Relaxed structures: BiRhBr6

Sheets with different numbers of (001) layers were taken from layered BiRhBr6, stacked as in the bulk. Indices refer to the conventional cell of the ordered crystal (C2). Each sheet stands free in vacuum, and its atoms and in-plane lattice relaxed.

BiRhBr6 (C2), relaxed in HSE06+D3 (VASP):
{"group": "C2", "cell": {"a": 6.848, "b": 11.873, "c": 6.748, "beta": 109.32}, "sites": [["Bi", "2a", 0, 0.9999, 0], ["Br", "4c", 0.2192, 0.6682, 0.7706], ["Br", "4c", 0.2205, 0.5205, 0.2344], ["Br", "4c", 0.2218, 0.8119, 0.2369], ["Rh", "2a", 0, 0.6669, 0]]}

BiRhBr6 (C2), relaxed in rVV10 (our DFT code):
{"group": "C2", "cell": {"a": 6.877, "b": 11.901, "c": 6.523, "beta": 110.33}, "sites": [["Bi", "2a", 0, 0.9993, 0], ["Br", "4c", 0.2211, 0.6726, 0.7585], ["Br", "4c", 0.2232, 0.516, 0.2516], ["Br", "4c", 0.236, 0.8122, 0.2572], ["Rh", "2a", 0, 0.667, 0]]}

BiRhBr6 (C2), relaxed in LDA (SIESTA):
{"group": "C2", "cell": {"a": 6.689, "b": 11.596, "c": 6.283, "beta": 110.39}, "sites": [["Bi", "2a", 0, 0.9989, 0], ["Br", "4c", 0.2197, 0.6746, 0.7553], ["Br", "4c", 0.2197, 0.5163, 0.2555], ["Br", "4c", 0.2387, 0.8101, 0.2611], ["Rh", "2a", 0, 0.667, 0]]}

A sheet of BiRhBr6 (C2), 1 layer, relaxed in HSE06+D3 (VASP):
8
Lattice="6.8576 -0.0024 0 -3.4267 5.94 0 0 0 16.1459" pbc="T T F"
Br 2.434 0.249 6.578
Br 5.427 1.978 6.578
Br 2.433 3.706 6.578
Rh 3.431 1.977 8.073
Bi -3.425 5.939 8.073
Br 4.427 0.248 9.568
Br 1.435 1.979 9.568
Br 4.43 3.705 9.568

A sheet of BiRhBr6 (C2), 1 layer, relaxed in rVV10 (our DFT code):
8
Lattice="6.8788 -0.0024 0 -3.4373 5.9585 0 0 0 16.1459" pbc="T T F"
Br 2.461 0.203 6.534
Br 5.474 2.025 6.535
Br 2.39 3.723 6.534
Rh 3.442 1.984 8.073
Bi -3.436 5.958 8.073
Br 4.421 0.203 9.611
Br 1.409 2.026 9.611
Br 4.494 3.722 9.611

A sheet of BiRhBr6 (C2), 1 layer, relaxed in r2SCAN+D3(BJ) (our DFT code):
8
Lattice="6.8298 -0.0024 0 -3.4128 5.916 0 0 0 16.1459" pbc="T T F"
Br 2.434 0.223 6.568
Br 5.421 1.991 6.568
Br 2.396 3.694 6.568
Rh 3.417 1.969 8.073
Bi -3.411 5.915 8.073
Br 4.399 0.222 9.578
Br 1.413 1.993 9.578
Br 4.439 3.693 9.578

A sheet of BiRhBr6 (C2), 1 layer, relaxed in LDA (SIESTA):
8
Lattice="6.6579 -0.0023 0 -3.3269 5.767 0 0 0 16.1459" pbc="T T F"
Br 2.416 0.182 6.569
Br 5.294 1.996 6.569
Br 2.284 3.581 6.569
Rh 3.331 1.92 8.073
Bi -3.325 5.766 8.073
Br 4.245 0.182 9.577
Br 1.369 1.998 9.577
Br 4.38 3.581 9.577

A sheet of BiRhBr6 (C2), 2 layers, relaxed in HSE06+D3 (VASP):
16
Lattice="6.8551 -0.0032 0 -3.4262 5.9374 0 0 0 22.2627" pbc="T T F"
Br 2.353 0.26 6.438
Br 5.409 1.879 6.426
Br 2.478 3.725 6.439
Rh 3.419 1.958 7.93
Bi 3.42 5.916 8.001
Br 4.351 0.197 9.425
Br 1.428 2.04 9.426
Br 4.499 3.65 9.39
Br -0.294 4.025 12.838
Br 3.505 5.635 12.837
Br 3.643 2.169 12.873
Bi 1.142 1.973 14.262
Rh 4.57 3.95 14.333
Br -1.223 2.269 15.837
Br 2.569 3.883 15.823
Br -1.346 5.725 15.824

A sheet of BiRhBr6 (C2), 2 layers, relaxed in rVV10 (our DFT code):
16
Lattice="6.8922 0.0056 0 -3.4371 5.974 0 0 0 22.2627" pbc="T T F"
Br 5.462 1.834 6.541
Br 2.297 0.289 6.559
Br 2.533 3.824 6.578
Rh 3.445 1.986 8.09
Bi -3.434 5.97 8.264
Br 4.68 3.649 9.541
Br 4.282 0.123 9.612
Br 1.422 2.2 9.636
Br 3.398 5.62 12.627
Br 3.77 2.073 12.722
Br -0.267 4.173 12.651
Bi 1.144 1.97 13.998
Rh 4.593 3.973 14.172
Br -1.16 2.297 15.722
Br 2.546 3.846 15.684
Br -1.402 5.81 15.704

A sheet of BiRhBr6 (C2), 2 layers, relaxed in r2SCAN+D3(BJ) (our DFT code):
16
Lattice="6.838 0.0014 0 -3.4136 5.925 0 0 0 22.2627" pbc="T T F"
Br 2.248 0.315 6.574
Br 5.41 1.775 6.559
Br 2.556 3.8 6.586
Rh 3.417 1.967 8.068
Bi 3.425 5.918 8.261
Br 4.63 3.597 9.495
Br 4.234 0.133 9.551
Br 1.427 2.183 9.572
Br -0.286 4.144 12.712
Br 3.374 5.553 12.69
Br 3.749 2.072 12.768
Bi 1.136 1.957 14.002
Rh 4.555 3.936 14.194
Br -1.121 2.304 15.703
Br 2.537 3.768 15.676
Br -1.436 5.773 15.688

A sheet of BiRhBr6 (C2), 2 layers, relaxed in LDA (SIESTA):
16
Lattice="6.734 0.0258 0 -3.3405 5.847 0 0 0 22.2627" pbc="T T F"
Br 2.124 0.401 6.827
Br 5.321 1.665 6.816
Br 2.601 3.829 6.871
Rh 3.372 1.965 8.294
Bi -3.32 5.843 8.649
Br 4.723 3.491 9.646
Br 4.044 0.069 9.709
Br 1.426 2.322 9.796
Br 3.212 5.413 12.466
Br 3.846 1.973 12.617
Br -0.263 4.244 12.554
Bi 1.133 1.92 13.614
Rh 4.493 3.906 13.969
Br -1.007 2.342 15.447
Br 2.493 3.643 15.392
Br -1.509 5.742 15.436

A sheet of BiRhBr6 (C2), 3 layers, relaxed in HSE06+D3 (VASP):
24
Lattice="6.8517 -0.0043 0 -3.4255 5.934 0 0 0 28.3794" pbc="T T F"
Br 2.345 0.281 6.296
Br 5.407 1.888 6.284
Br 2.484 3.745 6.296
Rh 3.418 1.975 7.789
Bi 6.842 -0.004 7.865
Br 4.34 0.21 9.285
Br 1.425 2.067 9.282
Br 4.504 3.662 9.25
Br 3.579 2.169 12.725
Br -0.291 3.921 12.683
Br 3.564 5.643 12.694
Bi 1.147 1.944 14.19
Rh 4.574 3.919 14.19
Br 5.568 2.199 15.696
Br 2.575 3.932 15.686
Br -1.259 5.658 15.654
Br 4.244 0.043 19.094
Br 1.179 1.641 19.097
Br -2.09 4.111 19.129
Bi 2.253 3.917 20.515
Rh -1.171 5.895 20.59
Br 3.186 1.737 22.083
Br -0.103 4.215 22.096
Br -3.171 5.821 22.083

A sheet of BiRhBr6 (C2), 3 layers, relaxed in rVV10 (our DFT code):
24
Lattice="6.8766 -0.0003 0 -3.4344 5.9576 0 0 0 28.3794" pbc="T T F"
Br 2.361 0.235 6.524
Br 5.448 1.918 6.497
Br 2.448 3.769 6.529
Bi 6.866 0.003 8.149
Rh 3.431 1.98 8.056
Br 4.596 3.681 9.531
Br 4.331 0.16 9.607
Br 1.403 2.126 9.602
Br -0.268 3.977 12.623
Br 3.518 5.676 12.647
Br 3.613 2.118 12.709
Bi 1.144 1.958 14.19
Rh 4.59 3.94 14.19
Br 2.551 4.002 15.733
Br -1.196 5.697 15.67
Br 5.567 2.173 15.756
Br 4.293 0.095 18.772
Br 1.128 1.65 18.777
Br -2.059 4.064 18.849
Bi 2.261 3.934 20.231
Rh -1.168 5.923 20.323
Br -3.208 5.882 21.85
Br 3.245 1.764 21.856
Br -0.106 4.206 21.882

A sheet of BiRhBr6 (C2), 3 layers, relaxed in r2SCAN+D3(BJ) (our DFT code):
24
Lattice="6.8266 -0.0043 0 -3.4129 5.9122 0 0 0 28.3794" pbc="T T F"
Br 2.308 0.268 6.522
Br 5.398 1.855 6.501
Br 2.477 3.751 6.523
Rh 3.404 1.964 8.018
Bi 6.814 -0.004 8.14
Br 4.281 0.17 9.528
Br 1.408 2.116 9.524
Br 4.553 3.631 9.467
Br 3.576 2.128 12.733
Br -0.281 3.924 12.667
Br 3.52 5.625 12.682
Bi 1.139 1.939 14.19
Rh 4.556 3.905 14.19
Br -1.22 5.646 15.646
Br 5.537 2.173 15.713
Br 2.549 3.943 15.698
Br 4.241 0.1 18.851
Br 1.12 1.617 18.856
Br -2.035 4.049 18.912
Bi 2.243 3.904 20.239
Rh -1.164 5.876 20.361
Br 3.171 1.761 21.857
Br -0.074 4.203 21.878
Br -3.176 5.787 21.856
